Relaxed structures: RbKZn2P2

In RbKZn2P2, every P atom was replaced by As or Sb. Each began in the structure of RbKZn2P2, and the atoms and the lattice relaxed within its symmetry.

RbKZn2P2 (P-3m1), relaxed in PBEsol (Quantum ESPRESSO):
{"group": "P-3m1", "cell": {"a": 4.046, "c": 10.339}, "sites": [["K", "1b", 0, 0, 0.5], ["P", "2d", "1/3", "2/3", 0.7421], ["Rb", "1a", 0, 0, 0], ["Zn", "2d", "1/3", "2/3", 0.2586]]}

RbKZn2P2 (P-3m1), relaxed in WC (GPAW):
{"group": "P-3m1", "cell": {"a": 4.052, "c": 10.395}, "sites": [["K", "1b", 0, 0, 0.5], ["P", "2d", "1/3", "2/3", 0.7422], ["Rb", "1a", 0, 0, 0], ["Zn", "2d", "1/3", "2/3", 0.2585]]}

RbKZn2P2 (P-3m1), relaxed in vdW-DF3-opt2 (Quantum ESPRESSO):
{"group": "P-3m1", "cell": {"a": 4.076, "c": 10.287}, "sites": [["K", "1b", 0, 0, 0.5], ["P", "2d", "1/3", "2/3", 0.7414], ["Rb", "1a", 0, 0, 0], ["Zn", "2d", "1/3", "2/3", 0.2595]]}

RbKZn2P2 (P-3m1), relaxed in revTPSS (VASP):
{"group": "P-3m1", "cell": {"a": 4.068, "c": 10.358}, "sites": [["K", "1b", 0, 0, 0.5], ["P", "2d", "1/3", "2/3", 0.7417], ["Rb", "1a", 0, 0, 0], ["Zn", "2d", "1/3", "2/3", 0.2588]]}

RbKZn2P2 (P-3m1), relaxed in LDA (SIESTA):
{"group": "P-3m1", "cell": {"a": 4.02, "c": 10.021}, "sites": [["K", "1b", 0, 0, 0.5], ["P", "2d", "1/3", "2/3", 0.7417], ["Rb", "1a", 0, 0, 0], ["Zn", "2d", "1/3", "2/3", 0.2603]]}

RbKZn2As2 (P-3m1), relaxed in PBEsol (Quantum ESPRESSO):
{"group": "P-3m1", "cell": {"a": 4.203, "c": 10.442}, "sites": [["As", "2d", "1/3", "2/3", 0.7423], ["K", "1b", 0, 0, 0.5], ["Rb", "1a", 0, 0, 0], ["Zn", "2d", "1/3", "2/3", 0.259]]}

RbKZn2As2 (P-3m1), relaxed in r2SCAN (VASP):
{"group": "P-3m1", "cell": {"a": 4.221, "c": 10.592}, "sites": [["As", "2d", "1/3", "2/3", 0.7416], ["K", "1b", 0, 0, 0.5], ["Rb", "1a", 0, 0, 0], ["Zn", "2d", "1/3", "2/3", 0.2588]]}

RbKZn2As2 (P-3m1), relaxed in WC (GPAW):
{"group": "P-3m1", "cell": {"a": 4.206, "c": 10.506}, "sites": [["As", "2d", "1/3", "2/3", 0.7424], ["K", "1b", 0, 0, 0.5], ["Rb", "1a", 0, 0, 0], ["Zn", "2d", "1/3", "2/3", 0.2589]]}

RbKZn2As2 (P-3m1), relaxed in vdW-DF3-opt2 (Quantum ESPRESSO):
{"group": "P-3m1", "cell": {"a": 4.24, "c": 10.376}, "sites": [["As", "2d", "1/3", "2/3", 0.7416], ["K", "1b", 0, 0, 0.5], ["Rb", "1a", 0, 0, 0], ["Zn", "2d", "1/3", "2/3", 0.2601]]}

RbKZn2As2 (P-3m1), relaxed in revTPSS (VASP):
{"group": "P-3m1", "cell": {"a": 4.214, "c": 10.455}, "sites": [["As", "2d", "1/3", "2/3", 0.7419], ["K", "1b", 0, 0, 0.5], ["Rb", "1a", 0, 0, 0], ["Zn", "2d", "1/3", "2/3", 0.2591]]}

RbKZn2As2 (P-3m1), relaxed in LDA (SIESTA):
{"group": "P-3m1", "cell": {"a": 4.175, "c": 10.007}, "sites": [["As", "2d", "1/3", "2/3", 0.7418], ["K", "1b", 0, 0, 0.5], ["Rb", "1a", 0, 0, 0], ["Zn", "2d", "1/3", "2/3", 0.2613]]}

RbKZn2Sb2 (P-3m1), relaxed in PBEsol (Quantum ESPRESSO) (doubtful: two programs disagree under PBEsol):
{"group": "P-3m1", "cell": {"a": 4.5, "c": 10.688}, "sites": [["K", "1b", 0, 0, 0.5], ["Rb", "1a", 0, 0, 0], ["Sb", "2d", "1/3", "2/3", 0.7424], ["Zn", "2d", "1/3", "2/3", 0.2601]]}

RbKZn2Sb2 (P-3m1), relaxed in r2SCAN (VASP) (doubtful: two programs disagree under PBEsol):
{"group": "P-3m1", "cell": {"a": 4.539, "c": 10.909}, "sites": [["K", "1b", 0, 0, 0.5], ["Rb", "1a", 0, 0, 0], ["Sb", "2d", "1/3", "2/3", 0.7416], ["Zn", "2d", "1/3", "2/3", 0.2612]]}

RbKZn2Sb2 (P-3m1), relaxed in WC (GPAW):
{"group": "P-3m1", "cell": {"a": 4.501, "c": 10.776}, "sites": [["K", "1b", 0, 0, 0.5], ["Rb", "1a", 0, 0, 0], ["Sb", "2d", "1/3", "2/3", 0.7425], ["Zn", "2d", "1/3", "2/3", 0.2598]]}

RbKZn2Sb2 (P-3m1), relaxed in vdW-DF3-opt2 (Quantum ESPRESSO):
{"group": "P-3m1", "cell": {"a": 4.538, "c": 10.591}, "sites": [["K", "1b", 0, 0, 0.5], ["Rb", "1a", 0, 0, 0], ["Sb", "2d", "1/3", "2/3", 0.7418], ["Zn", "2d", "1/3", "2/3", 0.2611]]}

RbKZn2Sb2 (P-3m1), relaxed in revTPSS (VASP):
{"group": "P-3m1", "cell": {"a": 4.516, "c": 10.741}, "sites": [["K", "1b", 0, 0, 0.5], ["Rb", "1a", 0, 0, 0], ["Sb", "2d", "1/3", "2/3", 0.7419], ["Zn", "2d", "1/3", "2/3", 0.2602]]}

RbKZn2Sb2 (P-3m1), relaxed in LDA (SIESTA):
{"group": "P-3m1", "cell": {"a": 4.467, "c": 10.16}, "sites": [["K", "1b", 0, 0, 0.5], ["Rb", "1a", 0, 0, 0], ["Sb", "2d", "1/3", "2/3", 0.7412], ["Zn", "2d", "1/3", "2/3", 0.2634]]}

RbKZn2As2 (P-3m1), held on the lattice of RbKZn2P2, relaxed in HSE06 (VASP):
{"group": "P-3m1", "cell": {"a": 4.102, "c": 10.56}, "sites": [["As", "2d", "1/3", "2/3", 0.7422], ["K", "1b", 0, 0, 0.5], ["Rb", "1a", 0, 0, 0], ["Zn", "2d", "1/3", "2/3", 0.259]]}

RbKZn2As2 (P-3m1), held on the lattice of RbKZn2P2, relaxed in PBEsol (Quantum ESPRESSO):
{"group": "P-3m1", "cell": {"a": 4.046, "c": 10.339}, "sites": [["As", "2d", "1/3", "2/3", 0.7422], ["K", "1b", 0, 0, 0.5], ["Rb", "1a", 0, 0, 0], ["Zn", "2d", "1/3", "2/3", 0.2591]]}

RbKZn2As2 (P-3m1), held on the lattice of RbKZn2P2, relaxed in r2SCAN (VASP):
{"group": "P-3m1", "cell": {"a": 4.07, "c": 10.498}, "sites": [["As", "2d", "1/3", "2/3", 0.7415], ["K", "1b", 0, 0, 0.5], ["Rb", "1a", 0, 0, 0], ["Zn", "2d", "1/3", "2/3", 0.2594]]}

RbKZn2As2 (P-3m1), held on the lattice of RbKZn2P2, relaxed in WC (GPAW):
{"group": "P-3m1", "cell": {"a": 4.052, "c": 10.395}, "sites": [["As", "2d", "1/3", "2/3", 0.7422], ["K", "1b", 0, 0, 0.5], ["Rb", "1a", 0, 0, 0], ["Zn", "2d", "1/3", "2/3", 0.259]]}

RbKZn2As2 (P-3m1), held on the lattice of RbKZn2P2, relaxed in vdW-DF3-opt2 (Quantum ESPRESSO):
{"group": "P-3m1", "cell": {"a": 4.076, "c": 10.287}, "sites": [["As", "2d", "1/3", "2/3", 0.7416], ["K", "1b", 0, 0, 0.5], ["Rb", "1a", 0, 0, 0], ["Zn", "2d", "1/3", "2/3", 0.2602]]}

RbKZn2As2 (P-3m1), held on the lattice of RbKZn2P2, relaxed in revTPSS (VASP):
{"group": "P-3m1", "cell": {"a": 4.068, "c": 10.358}, "sites": [["As", "2d", "1/3", "2/3", 0.7417], ["K", "1b", 0, 0, 0.5], ["Rb", "1a", 0, 0, 0], ["Zn", "2d", "1/3", "2/3", 0.2592]]}

RbKZn2As2 (P-3m1), held on the lattice of RbKZn2P2, relaxed in LDA (SIESTA):
{"group": "P-3m1", "cell": {"a": 4.02, "c": 10.021}, "sites": [["As", "2d", "1/3", "2/3", 0.7419], ["K", "1b", 0, 0, 0.5], ["Rb", "1a", 0, 0, 0], ["Zn", "2d", "1/3", "2/3", 0.2616]]}
